Crystal record: HfZrTi2Si3Ge (Pm)

This crystal was built from HfTi3Si3Ge (Pm; itself made from TiSi by substitution) by replacing 33.3% of the Ti by Zr in an ordered pattern.

Method
Structure relaxed by r2SCAN in our DFT code. Also run on that structure: LDA (VASP). Relaxed separately: PBE (our DFT code) and the machine-learned potential PET-OMAD-S.

Computing times, on virtual CPUs of a shared Intel Xeon (Granite Rapids) server
Method | k-points | One run
r2SCAN (our DFT code) | 8×11×6 | 2.7 min on 4 CPUs
r2SCAN (VASP) | 8×11×6 | not given
PBE (our DFT code) | 8×11×6 | 3.8 min on 2 CPUs
LDA (VASP) | 8×11×6 | not given
SCAN (VASP) | 8×11×6 | not given
PET-OMAD-S | n/a | under 1 s on 1 CPU
One run is the wall time to compute the 8-atom cell from scratch, at fixed geometry with those k-points, plus any analysis of its bands, orbitals and charges, which differs between methods.

The density of states is a broadened average over interpolated bands, and can be 20% or more from the value at the Fermi level itself.

Structure
The crystal is monoclinic, Pm (No. 6), with a = 5.168 Å, b = 3.732 Å, c = 6.796 Å, β = 91.0°. Its sites are Si 1a (0.335, 0, 0.297), 1a (0.539, 0, 0.789), 1b (0.064, 1/2, 0.201); Zr 1a (0.826, 0, 0.423); Ti 1b (0.331, 1/2, 0.569), 1a (0.073, 0, 0.934); Ge 1b (0.857, 1/2, 0.714); Hf 1b (0.570, 1/2, 0.073).

Properties
Property | r2SCAN | PBE | PET-OMAD-S | LDA
Formation energy (eV/atom) | −0.798 | −0.760 | −0.849 | n/a
Volume per atom (Å³) | 16.38 | 16.58 | 16.08 | n/a
Bulk modulus (GPa) | n/a | n/a | 139 | n/a
Density of states within 0.4 eV of E_F (states/eV per atom) | 0.34 | 0.39 | n/a | 0.39

It has no band gap in r2SCAN.

Stability
At 0 K, PET-OMAD-S finds no imaginary vibration in a supercell of 64 atoms. Its r2SCAN energy of mixing from HfTi3Si3Ge and HfZr3Si3Ge in the Pm structure is +17 meV/atom.